NaLiCu2Hf4Se10 (Amm2)

This crystal was derived from NaCuHf2Se5 (Cmcm) by replacing 50% of the Na by Li in an ordered pattern.

Method
The geometry is from PBE (Quantum ESPRESSO, 45 Ry cutoff) under symmetry constraints. Single-point runs followed with the hybrid HSE06 (VASP). Values from the machine-learned potential MACE-MPA-0+D3(BJ) follow a separate relaxation.

Computing times, on virtual CPUs of a shared server
Method | k-points | One run
PBE (Quantum ESPRESSO) | 6×6×2 | 11 min on 16 CPUs
r2SCAN (GPAW) | 6×6×2 | not given
HSE06 (VASP) | 4×4×1 | not given
MACE-MPA-0+D3(BJ) | n/a | under 1 s on 1 CPU
One run is the wall time to compute the 18-atom cell from scratch, at fixed geometry with those k-points, plus any analysis of its bands, orbitals and charges, which differs between methods.

An atom moved by 0.8 Å as the cell relaxed, so its bonds may not be those that it was built with.

Structure
The crystal is orthorhombic (Amm2). Its primitive cell in fractional coordinates:
a, b, c = 7.278, 7.278, 16.378 Å; α, β, γ = 90°, 90°, 149.78°
Li 0.9667 0.0333 0.25
Na 0.9815 0.0185 0.75
Cu 0.3101 0.6899 0.25
Cu 0.6935 0.3065 0.75
Se 0.1596 0.8404 0.443
Se 0.8477 0.1523 0.9444
Se 0.3059 0.6941 0.75
Se 0.4179 0.5821 0.3666
Se 0.1596 0.8404 0.057
Se 0.5907 0.4093 0.8688
Se 0.5907 0.4093 0.6312
Se 0.4179 0.5821 0.1334
Se 0.8477 0.1523 0.5556
Se 0.6992 0.3008 0.25
Hf 0.2212 0.7788 0.9005
Hf 0.7845 0.2155 0.399
Hf 0.2212 0.7788 0.5995
Hf 0.7845 0.2155 0.101

Properties
Property | Method and value
Band gap (eV) | PBE gives 0.53, HSE06 gives 1.24
Formation energy (eV/atom) | PBE gives −1.158, MACE-MPA-0+D3(BJ) gives −1.182
Volume per atom (Å³) | PBE gives 24.26, MACE-MPA-0+D3(BJ) gives 21.58
Bulk modulus (GPa) | MACE-MPA-0+D3(BJ) gives 44

In PBE the gap is nearly direct; the valence edge is mainly Se p; the conduction edge is mainly Hf d.

Stability
At 0 K, MACE-MPA-0+D3(BJ) finds no imaginary vibration in a supercell of 72 atoms.